Relaxed structures: Mg3HgS4

In Mg3HgS4, one S atom in 16 (site 1 of 3) was replaced by P, As or I. All runs used one cell of 32 atoms, in which the atoms and the lattice relaxed.

Mg3HgS4 (Pmn21), relaxed in r2SCAN0:
{"group": "Pmn2_1", "cell": {"a": 8.085, "b": 7.001, "c": 6.556}, "sites": [["Hg", "2a", 0, 0.1666, 0.5015], ["Mg", "2a", 0, 0.8317, 0.9995], ["Mg", "4b", 0.25, 0.3338, 0.9989], ["S", "2a", 0, 0.165, 0.8918], ["S", "2a", 0, 0.8219, 0.3724], ["S", "4b", 0.242, 0.6616, 0.872]]}

P substituting for S (site 1 of 3) in Mg3HgS4 (Pmn21), 1 in 16, spin-polarized, relaxed in r2SCAN:
32
Lattice="0 -7.1116 -6.6246 0 6.9825 -6.4849 8.1793 -0.0645 -6.5548" pbc="T T T"
S 6.158 -2.518 -13.976
S 4.102 1.153 -13.926
Mg 6.117 -4.823 -13.152
Hg 4.043 -1.289 -13.133
Mg 6.145 2.221 -13.062
S 6.044 -4.774 -10.702
S 0 -1.333 -10.675
S 4.012 -1.23 -10.56
S 2.135 2.273 -10.633
S 6.1 2.295 -10.619
S 4.167 5.817 -10.49
Mg 4.056 -5.94 -9.895
Mg 2.016 -2.461 -9.879
Mg 5.995 -2.462 -9.909
Hg 0 1.106 -9.809
Mg 4.123 1.107 -9.825
Mg 2.184 4.585 -9.839
Mg 6.163 4.586 -9.809
S 2.021 -2.453 -7.421
S 6.226 -2.449 -7.446
S 4.078 1.218 -7.371
S 1.953 4.598 -7.376
S 0 -5.891 -7.256
S 0 1.071 -7.208
Mg 0 -1.318 -6.722
Mg 2.063 -4.759 -6.597
Hg 4.136 -1.224 -6.578
Mg 2.034 2.285 -6.507
Mg 0 5.829 -6.513
P 0 -1.334 -4.076
S 2.079 2.36 -4.064
Hg 0 0.919 -3.203

P substituting for S (site 1 of 3) in Mg3HgS4 (Pmn21), 1 in 16, spin-polarized, relaxed in PBEsol:
32
Lattice="0 -7.0974 -6.579 0 6.9658 -6.4372 8.1565 -0.0658 -6.5081" pbc="T T T"
S 6.131 -2.502 -13.862
S 4.091 1.134 -13.818
Mg 6.098 -4.813 -13.063
Hg 4.033 -1.288 -13.042
Mg 6.128 2.214 -12.97
S 6.037 -4.783 -10.618
S 0 -1.314 -10.604
S 4.001 -1.239 -10.496
S 2.119 2.249 -10.547
S 6.1 2.282 -10.529
S 4.155 5.793 -10.425
Mg 4.04 -5.94 -9.83
Mg 2.005 -2.453 -9.809
Mg 5.986 -2.466 -9.847
Mg 4.117 1.091 -9.759
Mg 2.171 4.566 -9.776
Hg 0 1.096 -9.74
Mg 6.151 4.579 -9.738
S 2.025 -2.436 -7.354
S 6.195 -2.438 -7.383
S 4.066 1.199 -7.31
S 1.962 4.594 -7.312
S 0 -5.865 -7.232
S 0 1.078 -7.172
Mg 2.059 -4.747 -6.555
Mg 0 -1.302 -6.649
Hg 4.124 -1.222 -6.534
Mg 2.029 2.279 -6.462
Mg 0 5.827 -6.487
P 0 -1.335 -4.031
S 2.056 2.348 -4.021
Hg 0 0.919 -3.2

P substituting for S (site 1 of 3) in Mg3HgS4 (Pmn21), 1 in 16, spin-polarized, relaxed in r2SCAN0:
32
Lattice="0 -7.0833 -6.5896 0 6.966 -6.4628 8.1495 -0.0587 -6.5262" pbc="T T T"
S 6.129 -2.496 -13.905
S 4.085 1.152 -13.863
Mg 6.096 -4.799 -13.091
Hg 4.024 -1.273 -13.077
Mg 6.122 2.227 -13.011
S 6.027 -4.758 -10.649
S 0 -1.314 -10.618
S 2.123 2.266 -10.585
S 6.078 2.298 -10.574
S 4.001 -1.221 -10.521
S 4.149 5.804 -10.457
Mg 5.971 -2.454 -9.864
Mg 4.04 -5.917 -9.847
Mg 2.011 -2.442 -9.831
Hg 0 1.115 -9.768
Mg 4.109 1.107 -9.784
Mg 2.179 4.57 -9.801
Mg 6.138 4.582 -9.767
S 2.021 -2.437 -7.379
S 6.198 -2.433 -7.408
S 4.064 1.21 -7.337
S 1.951 4.592 -7.345
S 0 -5.872 -7.223
S 0 1.075 -7.185
Mg 0 -1.305 -6.71
Mg 2.053 -4.74 -6.565
Hg 4.126 -1.214 -6.551
Mg 2.028 2.285 -6.485
Mg 0 5.814 -6.484
P 0 -1.313 -4.038
S 2.071 2.356 -4.048
Hg 0 0.956 -3.201

As substituting for S (site 1 of 3) in Mg3HgS4 (Pmn21), 1 in 16, spin-polarized, relaxed in r2SCAN:
32
Lattice="0 -7.115 -6.6432 0 6.9858 -6.504 8.2017 -0.0646 -6.5736" pbc="T T T"
S 6.164 -2.527 -14.041
S 4.11 1.154 -13.963
Mg 6.128 -4.82 -13.177
Hg 4.069 -1.288 -13.167
Mg 6.162 2.215 -13.098
S 6.048 -4.779 -10.725
S 0 -1.329 -10.706
S 2.153 2.271 -10.655
S 6.109 2.295 -10.655
S 4.01 -1.227 -10.595
S 4.191 5.823 -10.525
Mg 4.06 -5.947 -9.914
Mg 2.019 -2.464 -9.925
Mg 5.96 -2.479 -9.903
Hg 0 1.124 -9.85
Mg 6.183 4.586 -9.856
Mg 4.141 1.103 -9.845
Mg 2.241 4.571 -9.833
S 2.038 -2.463 -7.467
S 6.237 -2.451 -7.449
S 4.092 1.219 -7.389
S 1.965 4.6 -7.379
S 0 -5.883 -7.242
S 0 1.079 -7.243
Mg 0 -1.323 -6.827
Mg 2.073 -4.756 -6.603
Hg 4.133 -1.223 -6.594
Mg 2.04 2.28 -6.524
Mg 0 5.833 -6.531
As 0 -1.36 -4.121
S 2.093 2.36 -4.082
Hg 0 0.963 -3.171

As substituting for S (site 1 of 3) in Mg3HgS4 (Pmn21), 1 in 16, spin-polarized, relaxed in PBEsol:
32
Lattice="0 -7.1002 -6.6062 0 6.9603 -6.4559 8.1794 -0.07 -6.531" pbc="T T T"
S 6.132 -2.521 -13.946
S 4.099 1.127 -13.863
Mg 6.108 -4.814 -13.095
Hg 4.059 -1.295 -13.088
Mg 6.145 2.194 -13.012
S 6.043 -4.785 -10.647
S 0 -1.314 -10.637
S 2.136 2.245 -10.572
S 6.113 2.268 -10.571
S 3.998 -1.237 -10.543
S 4.182 5.793 -10.467
Mg 4.046 -5.947 -9.858
Mg 2.01 -2.465 -9.869
Mg 5.947 -2.48 -9.843
Hg 0 1.109 -9.785
Mg 4.134 1.084 -9.783
Mg 2.233 4.55 -9.768
Mg 6.17 4.565 -9.794
S 2.048 -2.451 -7.414
S 6.208 -2.443 -7.389
S 4.08 1.197 -7.332
S 1.972 4.588 -7.314
S 0 -5.855 -7.216
S 0 1.076 -7.209
Mg 0 -1.321 -6.781
Mg 2.072 -4.744 -6.564
Hg 4.121 -1.225 -6.557
Mg 2.035 2.264 -6.48
Mg 0 5.824 -6.5
As 0 -1.361 -4.092
S 2.067 2.338 -4.04
Hg 0 0.956 -3.153

I substituting for S (site 1 of 3) in Mg3HgS4 (Pmn21), 1 in 16, relaxed in r2SCAN:
32
Lattice="0 -7.038 -6.6341 0 7.0982 -6.6984 8.2192 0.0301 -6.6662" pbc="T T T"
S 6.19 -2.402 -14.235
S 4.087 1.291 -14.213
Mg 6.151 2.365 -13.397
Mg 6.15 -4.69 -13.274
Hg 4.139 -1.132 -13.315
S 5.943 2.435 -10.98
S 6.062 -4.659 -10.811
S 0 -1.275 -10.8
S 2.158 2.409 -10.843
S 4.143 5.935 -10.755
S 4.077 -1.133 -10.723
Mg 2.074 -2.381 -10.055
Hg 0 1.234 -10.11
Mg 6.145 4.687 -10.087
Mg 4.102 -5.871 -9.968
Mg 4.117 1.197 -10
Mg 5.945 -2.43 -9.883
Mg 2.274 4.638 -9.915
S 2.03 -2.432 -7.568
S 6.229 -2.393 -7.477
S 0 1.196 -7.479
S 4.132 1.261 -7.546
S 1.99 4.675 -7.509
S 0 -5.921 -7.106
Mg 0 -1.193 -7.068
Mg 2.069 2.335 -6.731
Mg 2.07 -4.72 -6.608
Hg 4.08 -1.162 -6.648
Mg 0 5.841 -6.643
S 2.276 2.405 -4.314
I 0 -1.062 -4.182
Hg 0 2.277 -2.885

I substituting for S (site 1 of 3) in Mg3HgS4 (Pmn21), 1 in 16, relaxed in PBEsol:
32
Lattice="0 -7.0281 -6.6019 0 7.0755 -6.6524 8.1776 0.0237 -6.6272" pbc="T T T"
S 6.141 -2.406 -14.147
S 4.068 1.257 -14.118
Mg 6.122 2.342 -13.318
Mg 6.116 -4.691 -13.204
Hg 4.114 -1.146 -13.241
S 5.947 2.406 -10.897
S 2.137 2.387 -10.773
S 6.041 -4.665 -10.747
S 0 -1.255 -10.734
S 4.057 -1.143 -10.677
S 4.121 5.909 -10.703
Mg 2.06 -2.384 -9.999
Hg 0 1.223 -10.039
Mg 6.118 4.668 -10.024
Mg 4.079 -5.874 -9.914
Mg 4.099 1.178 -9.939
Mg 2.252 4.62 -9.86
Mg 5.925 -2.432 -9.835
S 2.037 -2.43 -7.52
S 4.11 1.234 -7.491
S 1.989 4.658 -7.453
S 6.189 -2.394 -7.427
S 0 1.183 -7.446
S 0 -5.908 -7.105
Mg 0 -1.204 -7.038
Mg 2.056 2.318 -6.691
Mg 2.061 -4.714 -6.577
Hg 4.064 -1.17 -6.613
Mg 0 5.825 -6.604
S 2.23 2.382 -4.269
I 0 -1.023 -4.154
Hg 0 2.291 -2.852
